Relaxed structures: CaMg2Cu4

The outermost plane of Cu on both faces of a (100) film of CaMg2Cu4 was replaced by Ni, Ag or Au. The film has 28 atoms in its cell. They relaxed, at the in-plane lattice that an earlier step gave it.

A (100) film of CaMg2Cu4, about 8 Å thick (on the ordered crystal's own axes), relaxed in PBEsol:
28
Lattice="7.6775 0 0 0 8.0441 0 0 0 19.2562" pbc="T T F"
Mg 1.27 0 6.365
Mg 6.407 4.022 6.365
Cu 6.697 1.262 6.735
Cu 0.981 2.76 6.735
Cu 0.981 5.284 6.735
Cu 6.697 6.782 6.735
Ca 3.839 2.011 7.743
Ca 3.839 6.033 7.743
Cu 1.07 1.337 8.711
Cu 6.607 2.685 8.711
Cu 6.607 5.359 8.711
Cu 1.07 6.708 8.711
Mg 6.454 0 8.988
Mg 1.223 4.022 8.988
Mg 2.616 0 10.268
Mg 5.062 4.022 10.268
Cu 4.909 1.337 10.545
Cu 2.768 2.685 10.545
Cu 2.768 5.359 10.545
Cu 4.909 6.708 10.545
Ca 0 2.011 11.513
Ca 0 6.033 11.513
Cu 2.858 1.262 12.521
Cu 4.82 2.76 12.521
Cu 4.82 5.284 12.521
Cu 2.858 6.782 12.521
Mg 5.109 0 12.891
Mg 2.568 4.022 12.891

A (100) film of CaMg2Cu4, about 8 Å thick (on the ordered crystal's own axes), relaxed in r2SCAN:
28
Lattice="7.6775 0 0 0 8.0441 0 0 0 19.2562" pbc="T T F"
Mg 1.257 0 6.331
Mg 6.42 4.022 6.331
Cu 6.691 1.265 6.716
Cu 0.986 2.757 6.716
Cu 0.986 5.287 6.716
Cu 6.691 6.779 6.716
Ca 3.839 2.011 7.719
Ca 3.839 6.033 7.719
Cu 1.069 1.327 8.693
Cu 6.608 2.695 8.693
Cu 6.608 5.349 8.693
Cu 1.069 6.717 8.693
Mg 6.448 0 8.977
Mg 1.23 4.022 8.977
Mg 2.609 0 10.279
Mg 5.069 4.022 10.279
Cu 4.908 1.327 10.563
Cu 2.77 2.695 10.563
Cu 2.77 5.349 10.563
Cu 4.908 6.717 10.563
Ca 0 2.011 11.537
Ca 0 6.033 11.537
Cu 2.853 1.265 12.54
Cu 4.825 2.757 12.54
Cu 4.825 5.287 12.54
Cu 2.853 6.779 12.54
Mg 5.096 0 12.926
Mg 2.581 4.022 12.926

A (100) film of CaMg2Cu4, about 8 Å thick (on the ordered crystal's own axes), with Ni for the outermost Cu, relaxed in PBEsol:
28
Lattice="7.6775 0 0 0 8.0441 0 0 0 19.5255" pbc="T T F"
Mg 1.274 0 6.37
Mg 6.404 4.022 6.37
Ni 6.789 1.215 6.957
Ni 0.888 2.807 6.957
Ni 0.888 5.237 6.957
Ni 6.789 6.829 6.957
Ca 3.839 2.011 7.856
Ca 3.839 6.033 7.856
Cu 0.983 1.258 8.73
Cu 6.694 2.764 8.73
Cu 6.694 5.28 8.73
Cu 0.983 6.786 8.73
Mg 6.34 0 9.129
Mg 1.338 4.022 9.129
Mg 2.501 0 10.397
Mg 5.177 4.022 10.397
Cu 4.822 1.258 10.795
Cu 2.856 2.764 10.795
Cu 2.856 5.28 10.795
Cu 4.822 6.786 10.795
Ca 0 2.011 11.67
Ca 0 6.033 11.67
Ni 2.95 1.215 12.569
Ni 4.727 2.807 12.569
Ni 4.727 5.237 12.569
Ni 2.95 6.829 12.569
Mg 5.112 0 13.155
Mg 2.565 4.022 13.155

A (100) film of CaMg2Cu4, about 8 Å thick (on the ordered crystal's own axes), with Ni for the outermost Cu, relaxed in r2SCAN:
28
Lattice="7.6775 0 0 0 8.0441 0 0 0 19.5255" pbc="T T F"
Mg 1.265 0 6.334
Mg 6.412 4.022 6.334
Ni 6.787 1.213 6.937
Ni 0.891 2.809 6.937
Ni 0.891 5.236 6.937
Ni 6.787 6.831 6.937
Ca 3.839 2.011 7.824
Ca 3.839 6.033 7.824
Cu 0.984 1.252 8.708
Cu 6.694 2.77 8.708
Cu 6.694 5.274 8.708
Cu 0.984 6.792 8.708
Mg 6.336 0 9.121
Mg 1.341 4.022 9.121
Mg 2.498 0 10.405
Mg 5.18 4.022 10.405
Cu 4.822 1.252 10.817
Cu 2.855 2.77 10.817
Cu 2.855 5.274 10.817
Cu 4.822 6.792 10.817
Ca 0 2.011 11.701
Ca 0 6.033 11.701
Ni 2.948 1.213 12.589
Ni 4.729 2.809 12.589
Ni 4.729 5.236 12.589
Ni 2.948 6.831 12.589
Mg 5.104 0 13.191
Mg 2.574 4.022 13.191

A (100) film of CaMg2Cu4, about 8 Å thick (on the ordered crystal's own axes), with Ag for the outermost Cu, relaxed in PBEsol:
28
Lattice="7.6775 0 0 0 8.0441 0 0 0 19.5255" pbc="T T F"
Mg 1.251 0 6.549
Mg 6.426 4.022 6.549
Ag 6.461 1.342 6.578
Ag 1.216 2.68 6.578
Ag 1.216 5.364 6.578
Ag 6.461 6.702 6.578
Ca 3.839 2.011 7.938
Ca 3.839 6.033 7.938
Cu 1.114 1.34 8.92
Cu 6.563 2.682 8.92
Cu 6.563 5.362 8.92
Cu 1.114 6.704 8.92
Mg 6.503 0 9.013
Mg 1.175 4.022 9.013
Mg 2.664 0 10.512
Mg 5.014 4.022 10.512
Cu 4.953 1.34 10.605
Cu 2.725 2.682 10.605
Cu 2.725 5.362 10.605
Cu 4.953 6.704 10.605
Ca 0 2.011 11.587
Ca 0 6.033 11.587
Ag 2.623 1.342 12.947
Ag 5.055 2.68 12.947
Ag 5.055 5.364 12.947
Ag 2.623 6.702 12.947
Mg 5.09 0 12.976
Mg 2.588 4.022 12.976

A (100) film of CaMg2Cu4, about 8 Å thick (on the ordered crystal's own axes), with Ag for the outermost Cu, relaxed in r2SCAN:
28
Lattice="7.6775 0 0 0 8.0441 0 0 0 19.5255" pbc="T T F"
Mg 1.242 0 6.54
Ag 6.446 1.346 6.527
Ag 1.231 2.676 6.527
Mg 6.435 4.022 6.54
Ag 1.231 5.368 6.527
Ag 6.446 6.698 6.527
Ca 3.839 2.011 7.924
Ca 3.839 6.033 7.924
Cu 1.121 1.334 8.918
Cu 6.556 2.688 8.918
Cu 6.556 5.356 8.918
Cu 1.121 6.71 8.918
Mg 6.506 0 8.988
Mg 1.171 4.022 8.988
Mg 2.667 0 10.538
Mg 5.01 4.022 10.538
Cu 4.96 1.334 10.608
Cu 2.718 2.688 10.608
Cu 2.718 5.356 10.608
Cu 4.96 6.71 10.608
Ca 0 2.011 11.602
Ca 0 6.033 11.602
Mg 5.081 0 12.985
Ag 2.608 1.346 12.999
Ag 5.07 2.676 12.999
Mg 2.596 4.022 12.985
Ag 5.07 5.368 12.999
Ag 2.608 6.698 12.999

A (100) film of CaMg2Cu4, about 8 Å thick (on the ordered crystal's own axes), with Au for the outermost Cu, relaxed in PBEsol:
28
Lattice="7.6775 0 0 0 8.0441 0 0 0 19.5255" pbc="T T F"
Mg 1.146 0 6.509
Mg 6.531 4.022 6.509
Au 6.402 1.367 6.639
Au 1.276 2.655 6.639
Au 1.276 5.389 6.639
Au 6.402 6.677 6.639
Ca 3.839 2.011 7.878
Ca 3.839 6.033 7.878
Mg 6.517 0 9.007
Cu 1.128 1.331 8.95
Cu 6.55 2.691 8.95
Mg 1.161 4.022 9.007
Cu 6.55 5.353 8.95
Cu 1.128 6.714 8.95
Mg 2.678 0 10.519
Mg 4.999 4.022 10.519
Cu 4.966 1.331 10.575
Cu 2.711 2.691 10.575
Cu 2.711 5.353 10.575
Cu 4.966 6.714 10.575
Ca 0 2.011 11.647
Ca 0 6.033 11.647
Au 2.563 1.367 12.887
Au 5.115 2.655 12.887
Au 5.115 5.389 12.887
Au 2.563 6.677 12.887
Mg 4.985 0 13.017
Mg 2.692 4.022 13.017

A (100) film of CaMg2Cu4, about 8 Å thick (on the ordered crystal's own axes), with Au for the outermost Cu, relaxed in r2SCAN:
28
Lattice="7.6775 0 0 0 8.0441 0 0 0 19.5255" pbc="T T F"
Mg 1.121 0 6.496
Mg 6.557 4.022 6.496
Au 6.379 1.376 6.597
Au 1.298 2.646 6.597
Au 1.298 5.398 6.597
Au 6.379 6.668 6.597
Ca 3.839 2.011 7.87
Ca 3.839 6.033 7.87
Mg 6.521 0 8.976
Cu 1.138 1.321 8.951
Cu 6.54 2.701 8.951
Mg 1.156 4.022 8.976
Cu 6.54 5.343 8.951
Cu 1.138 6.723 8.951
Mg 2.683 0 10.55
Mg 4.995 4.022 10.55
Cu 4.977 1.321 10.575
Cu 2.701 2.701 10.575
Cu 2.701 5.343 10.575
Cu 4.977 6.723 10.575
Ca 0 2.011 11.655
Ca 0 6.033 11.655
Au 2.541 1.376 12.928
Au 5.137 2.646 12.928
Au 5.137 5.398 12.928
Au 2.541 6.668 12.928
Mg 4.959 0 13.029
Mg 2.718 4.022 13.029
